Relaxed structures: Ba3Cu2Si4

Films of Ba3Cu2Si4 were cut with (001) or (110) faces. Each has the bulk's composition, and bare surfaces. Indices refer to the conventional cell of the ordered crystal (C2/m). The in-plane lattice was held at the bulk's, and all atoms relaxed.

Ba3Cu2Si4 (C2/m), relaxed in r2SCAN+SOC (our DFT code):
{"group": "C2/m", "cell": {"a": 12.475, "b": 4.109, "c": 8.873, "beta": 91.62}, "sites": [["Ba", "2a", 0, 0, 0], ["Ba", "4i", 0.1664, 0.5, 0.6641], ["Cu", "4i", 0.1096, 0.5, 0.2779], ["Si", "4i", 0.0525, 0, 0.3891], ["Si", "4i", 0.2193, 0.5, 0.0618]]}

Ba3Cu2Si4 (C2/m), relaxed in LDA (SIESTA):
{"group": "C2/m", "cell": {"a": 12.143, "b": 4.062, "c": 8.669, "beta": 92.31}, "sites": [["Ba", "2a", 0, 0, 0], ["Ba", "4i", 0.1685, 0.5, 0.6634], ["Cu", "4i", 0.1085, 0.5, 0.2775], ["Si", "4i", 0.0514, 0, 0.3874], ["Si", "4i", 0.2202, 0.5, 0.0624]]}

The (001) surface of Ba3Cu2Si4 (C2/m), 8.7 Å film, relaxed in r2SCAN (our DFT code):
9
Lattice="6.5689 0.0147 0 -1.2934 3.8994 0 0 0 19.7838" pbc="T T F"
Ba 1.143 2.543 6.728
Si 4.464 3.645 6.744
Cu 4.35 1.443 7.444
Si 2.934 0.973 9.277
Ba 4.968 3.812 9.892
Si 1.726 2.737 10.506
Cu 0.311 2.267 12.339
Si 0.196 0.065 13.039
Ba 3.518 1.167 13.055

The (001) surface of Ba3Cu2Si4 (C2/m), 8.7 Å film, relaxed in PBEsol (our DFT code):
9
Lattice="6.4668 -0.0001 0 -1.282 3.865 0 0 0 19.7838" pbc="T T F"
Ba 1.165 2.531 6.781
Si 4.449 3.621 6.785
Cu 4.314 1.431 7.474
Si 2.884 0.957 9.274
Ba 4.882 3.765 9.892
Si 1.696 2.708 10.51
Cu 0.266 2.233 12.31
Si 0.131 0.044 12.999
Ba 3.415 1.133 13.003

The (001) surface of Ba3Cu2Si4 (C2/m), 8.7 Å film, relaxed in r2SCAN+SOC (our DFT code):
9
Lattice="6.5674 0.014 0 -1.2936 3.8998 0 0 0 19.7838" pbc="T T F"
Ba 1.143 2.544 6.731
Si 4.462 3.645 6.745
Cu 4.349 1.443 7.444
Si 2.935 0.974 9.279
Ba 4.966 3.812 9.892
Si 1.724 2.736 10.505
Cu 0.31 2.267 12.34
Si 0.197 0.065 13.039
Ba 3.516 1.166 13.053

The (001) surface of Ba3Cu2Si4 (C2/m), 8.7 Å film, relaxed in LDA (SIESTA):
9
Lattice="6.4014 -0.0171 0 -1.2792 3.8565 0 0 0 19.7838" pbc="T T F"
Ba 1.163 2.526 6.822
Si 4.413 3.604 6.801
Cu 4.28 1.42 7.499
Si 2.852 0.946 9.281
Ba 4.823 3.74 9.892
Si 1.671 2.695 10.503
Cu 0.244 2.221 12.284
Si 0.111 0.037 12.983
Ba 3.36 1.115 12.962

The (110) surface of Ba3Cu2Si4 (C2/m), 7.7 Å film, relaxed in r2SCAN (our DFT code):
18
Lattice="8.8735 0.0336 0 -0.2018 6.5659 0 0 0 19.8865" pbc="T T F"
Ba 2.824 5.099 6.621
Si 8.435 4.802 6.856
Cu 6.461 5.981 7.032
Ba 0.031 1.469 7.688
Si 3.398 1.893 7.929
Si 5.278 0.675 8.367
Ba 5.938 3.915 9.134
Si 0.443 4.653 9.056
Cu 2.388 3.333 9.498
Cu 6.5 0.611 10.388
Ba 2.95 0.029 10.752
Si 8.243 5.856 10.831
Si 3.611 3.269 11.52
Si 5.491 2.05 11.957
Ba -0.016 2.441 12.199
Cu 2.225 4.529 12.854
Si 0.251 5.708 13.031
Ba 5.862 5.41 13.266

The (110) surface of Ba3Cu2Si4 (C2/m), 7.7 Å film, relaxed in PBEsol (our DFT code):
18
Lattice="8.7516 0.0003 0 -0.2232 6.4629 0 0 0 19.8865" pbc="T T F"
Ba 2.77 5.005 6.674
Si 8.293 4.654 6.865
Cu 6.324 5.832 7.016
Ba 0.007 1.407 7.747
Si 3.313 1.832 7.939
Si 5.205 0.63 8.384
Ba 5.831 3.825 9.138
Si 0.417 4.569 9.055
Cu 2.33 3.268 9.506
Cu 6.422 0.58 10.38
Ba 2.921 0.024 10.748
Si 8.112 5.743 10.831
Si 3.547 3.219 11.503
Si 5.438 2.016 11.948
Ba -0.007 2.441 12.139
Cu 2.205 4.479 12.87
Si 0.235 5.658 13.022
Ba 5.759 5.307 13.212

The (110) surface of Ba3Cu2Si4 (C2/m), 7.7 Å film, relaxed in r2SCAN+SOC (our DFT code):
18
Lattice="8.8721 0.0332 0 -0.202 6.5643 0 0 0 19.8865" pbc="T T F"
Ba 2.828 5.097 6.621
Si 8.434 4.797 6.858
Cu 6.461 5.976 7.032
Ba 0.032 1.466 7.689
Si 3.398 1.893 7.926
Si 5.28 0.676 8.364
Ba 5.937 3.91 9.138
Si 0.444 4.651 9.056
Cu 2.388 3.331 9.499
Cu 6.498 0.611 10.388
Ba 2.95 0.032 10.748
Si 8.241 5.856 10.831
Si 3.607 3.267 11.523
Si 5.489 2.049 11.961
Ba -0.017 2.444 12.197
Cu 2.224 4.531 12.854
Si 0.25 5.71 13.029
Ba 5.857 5.409 13.265

The (110) surface of Ba3Cu2Si4 (C2/m), 7.7 Å film, relaxed in LDA (SIESTA):
18
Lattice="8.6682 -0.0152 0 -0.2326 6.3971 0 0 0 19.8865" pbc="T T F"
Ba 2.741 4.939 6.695
Si 8.191 4.548 6.865
Cu 6.234 5.738 7.008
Ba -0.006 1.365 7.813
Si 3.277 1.808 7.908
Si 5.166 0.618 8.372
Si 0.4 4.513 9.054
Ba 5.752 3.772 9.167
Cu 2.301 3.224 9.518
Cu 6.36 0.57 10.369
Ba 2.91 0.022 10.72
Si 8.029 5.678 10.833
Si 3.496 3.176 11.515
Si 5.384 1.985 11.978
Ba -0.001 2.444 12.074
Cu 2.195 4.453 12.878
Si 0.238 5.643 13.021
Ba 5.688 5.251 13.192
